Computed properties of Ti8AgAuIn6 (I4/mmm)

This crystal was derived from Ti4AuGa3 (P4/mmm) by replacing 50% of the Au by Ag in an ordered pattern, then replacing Ga by In.

The geometry is from r2SCAN (VASP, 450 eV cutoff) under symmetry constraints. Values from PBEsol (Quantum ESPRESSO) and the machine-learned potential MACE-MPA-0 follow a separate relaxation.

Computing times, on virtual CPUs of a shared Intel Xeon server
Method | k-points | One run
r2SCAN (VASP) | 7×7×7 | not given
PBEsol (Quantum ESPRESSO) | 7×7×7 | 12 min on 16 CPUs
mBEEF (VASP) | 7×7×7 | not given
MACE-MPA-0 | n/a | under 1 s on 1 CPU
One run is the wall time to compute the 16-atom cell from scratch, at fixed geometry with those k-points, plus any analysis of its bands, orbitals and charges, which differs between methods.

The density of states is a broadened average over interpolated bands, and can be 20% or more from the value at the Fermi level itself.

data_Ti8AgAuIn6
_symmetry_space_group_name_H-M 'I4/mmm'
_symmetry_Int_Tables_number 139
_cell_length_a 4.194
_cell_length_b 4.194
_cell_length_c 33.485
_cell_angle_alpha 90
_cell_angle_beta 90
_cell_angle_gamma 90
loop_
_atom_site_label
_atom_site_fract_x
_atom_site_fract_y
_atom_site_fract_z
Ti1 0 0.5 0.0579
Ti2 0 0.5 0.186
In1 0 0 0.25
In2 0 0 0.1218
In3 0 0 0.3781
Ag1 0 0 0
Au1 0 0 0.5

Method | Formation energy (eV/atom) | Volume per atom (Å³) | Bulk modulus (GPa) | Density of states within 0.4 eV of E_F (states/eV per atom)
r2SCAN | −0.234 | 18.40 | n/a | 0.89
PBEsol | −0.221 | 17.86 | n/a | 0.96
MACE-MPA-0 | −0.158 | 18.61 | 98 | n/a

It has no band gap in r2SCAN, and the states at the Fermi level are mainly Ti d.

At 0 K, MACE-MPA-0 finds no imaginary vibration in a supercell of 64 atoms.